Relaxed structures: BaSrZrSnO6

In BaSrZrSnO6, every Zr atom was replaced by Hf or Pb. Each began in the structure of BaSrZrSnO6, and the atoms and the lattice relaxed within its symmetry.

BaSrZrSnO6 (I-4), relaxed in PBE (VASP):
{"group": "I-4", "cell": {"a": 5.863, "c": 8.386}, "sites": [["Ba", "2d", 0, 0.5, 0.75], ["O", "4e", 0, 0, 0.2496], ["O", "8g", 0.2108, 0.712, 0.0084], ["Sn", "2a", 0, 0, 0], ["Sr", "2c", 0, 0.5, 0.25], ["Zr", "2b", 0, 0, 0.5]]}
